Relaxed structures: Sn4S5Se3

In Sn4S5Se3, every Sn atom was replaced by Ge, Zr or Hf. Each began in the structure of Sn4S5Se3, and the atoms and the lattice relaxed within its symmetry.

Hf4S5Se3 (P3m1), relaxed in PBE+D3(BJ) (GPAW):
{"group": "P3m1", "cell": {"a": 3.65, "c": 23.544}, "sites": [["Hf", "1b", "1/3", "2/3", 0.0049], ["Hf", "1b", "1/3", "2/3", 0.2472], ["Hf", "1b", "1/3", "2/3", 0.4994], ["Hf", "1b", "1/3", "2/3", 0.7516], ["S", "1a", 0, 0, 0.1862], ["S", "1a", 0, 0, 0.6904], ["S", "1c", "2/3", "1/3", 0.0649], ["S", "1c", "2/3", "1/3", 0.3084], ["S", "1c", "2/3", "1/3", 0.8127], ["Se", "1a", 0, 0, 0.4308], ["Se", "1a", 0, 0, 0.9354], ["Se", "1c", "2/3", "1/3", 0.5681]]}

Ge4S5Se3 (P3m1), held on the lattice of Sn4S5Se3, relaxed in PBE+D3(BJ) (GPAW):
{"group": "P3m1", "cell": {"a": 3.728, "c": 23.462}, "sites": [["Ge", "1b", "1/3", "2/3", 0.0036], ["Ge", "1b", "1/3", "2/3", 0.2472], ["Ge", "1b", "1/3", "2/3", 0.4995], ["Ge", "1b", "1/3", "2/3", 0.7514], ["S", "1a", 0, 0, 0.1913], ["S", "1a", 0, 0, 0.6952], ["S", "1c", "2/3", "1/3", 0.0606], ["S", "1c", "2/3", "1/3", 0.3035], ["S", "1c", "2/3", "1/3", 0.8076], ["Se", "1a", 0, 0, 0.4361], ["Se", "1a", 0, 0, 0.941], ["Se", "1c", "2/3", "1/3", 0.5629]]}
